Computed properties of La3Mg4Lu (P4/mmm)

This crystal was modelled from Sr3Mg4Y (P4/mmm) by replacing Sr by La, then replacing Y by Lu.

How was it computed?
Structure relaxed by PBEsol in our DFT code. Relaxed separately: the hybrid HSE06 (our DFT code), the machine-learned potential SevenNet-l3i5 and r2SCAN (VASP).

Computing times, on virtual CPUs of a shared AMD EPYC server
Method | k-points | One run
PBEsol (our DFT code) | 9×9×2 | 47 s on 1 CPU
r2SCAN (VASP) | 9×9×2 | not given
rMS-RPBEl (VASP) | 9×9×2 | not given
HSEsol (our DFT code) | 7×7×2 | 2.1 min on 16 CPUs
HSE06 (our DFT code) | 7×7×2 | 74 s on 12 CPUs
SevenNet-l3i5 | n/a | under 1 s on 1 CPU
One run is the wall time to compute the 8-atom cell from scratch, at fixed geometry with those k-points, plus any analysis of its bands, orbitals and charges, which differs between methods.

HSE06 tends to make a metal's bands too wide and its moments too large, so a GGA is often nearer to measurement. The density of states is a broadened average over interpolated bands, and can be 20% or more from the value at the Fermi level itself.

Where are the atoms?
The crystal is tetragonal (P4/mmm). Its primitive cell in extended XYZ format, in Å:
8
Lattice="3.8308 0 0 0 3.8308 0 0 0 15.5334" pbc="T T T"
Mg 1.915 1.915 2.001
Mg 1.915 1.915 13.532
Mg 1.915 1.915 6.047
Mg 1.915 1.915 9.486
La 0 0 0
La 0 0 4.018
La 0 0 11.515
Lu 0 0 7.767

What does the calculation predict?
Property | Method and value
Formation energy (eV/atom) | PBEsol gives −0.067, HSE06 gives −0.133, SevenNet-l3i5 gives −0.093, r2SCAN gives −0.102
Volume per atom (Å³) | PBEsol gives 28.49, HSE06 gives 30.24, SevenNet-l3i5 gives 29.87, r2SCAN gives 29.91
Bulk modulus (GPa) | SevenNet-l3i5 gives 38
Density of states at E_F (states/eV per atom) | PBEsol gives 0.99, HSE06 gives 0.92, r2SCAN gives 1.06

It has no band gap in PBEsol. It has none in HSEsol or HSE06 either.

What is known of its stability?
At 0 K, SevenNet-l3i5 finds no imaginary vibration in a supercell of 32 atoms.